Relaxed structures: YCBr

One point defect at a time was put into YCBr: Br-on-C antisite; C interstitial. The perfect cell has 24 atoms. Its lattice was held, and the atoms relaxed.

YCBr (C2/m), relaxed in PBE+D3(BJ) (VASP):
{"group": "C2/m", "cell": {"a": 6.935, "b": 3.75, "c": 9.93, "beta": 99.72}, "sites": [["Br", "4i", 0.2014, 0, 0.6595], ["C", "4i", 0.0883, 0, 0.0389], ["Y", "4i", 0.0888, 0.5, 0.851]]}

A neutral Br-on-C antisite in YCBr (C2/m), 24-atom cell, relaxed in PBE+D3(BJ) (VASP):
24
Lattice="0 -7.4995 0 -6.9352 3.7498 0.0129 1.6585 3.7498 -9.791" pbc="T T T"
C -1.222 -1.895 -9.392
C -1.222 1.895 -9.392
C -4.689 3.75 -9.404
C -4.907 0 -8.803
Y -2.581 3.75 -8.354
Y -2.63 0 -8.333
Y 0.797 -1.85 -8.193
Y 0.797 1.85 -8.193
Br -0.395 -3.75 -6.35
Br -3.697 -1.907 -6.422
Br -3.697 1.907 -6.422
Br -0.333 0 -6.328
Br -5.095 0 -3.583
Br -4.919 3.75 -3.373
Br -1.538 -1.866 -3.333
Br -1.538 1.866 -3.333
Y -3.04 0 -1.672
Y -2.609 -3.75 -1.453
Y -5.908 -1.743 -1.529
Y -5.908 1.743 -1.529
Br -0.546 0 -0.781
C -0.51 -3.75 -0.363
C -3.967 -1.902 -0.401
C -3.967 1.902 -0.401

A neutral C interstitial in YCBr (C2/m), 24-atom cell, relaxed in PBE+D3(BJ) (VASP):
25
Lattice="0 -7.4995 0 -6.9352 3.7498 0.0129 1.6585 3.7498 -9.791" pbc="T T T"
C -4.808 -0.119 -9.355
C -1.282 1.734 -9.364
C -1.412 -2.093 -9.257
C -5.211 3.186 -9.062
Y -2.678 -0.15 -8.317
Y 0.8 1.583 -8.318
Y -2.87 3.553 -8.211
Y 0.617 -2.208 -8.019
Br -3.864 -2.013 -6.4
Br -0.528 -4.129 -6.335
Br -0.459 -0.184 -6.31
Br -3.845 1.643 -6.34
Br -1.539 -1.801 -3.33
Br -4.977 -0.005 -3.338
Br -4.927 3.915 -3.33
Br -1.518 1.818 -3.248
Y -6.041 1.997 -1.594
Y -2.58 -3.69 -1.526
Y -2.737 -0.012 -1.351
Y -6.147 -1.764 -1.301
C -0.479 -3.564 -0.534
C -3.886 2.013 -0.445
C -4.054 -1.955 -0.292
C -0.617 -0.058 -0.301
C -6.078 0.427 0.01
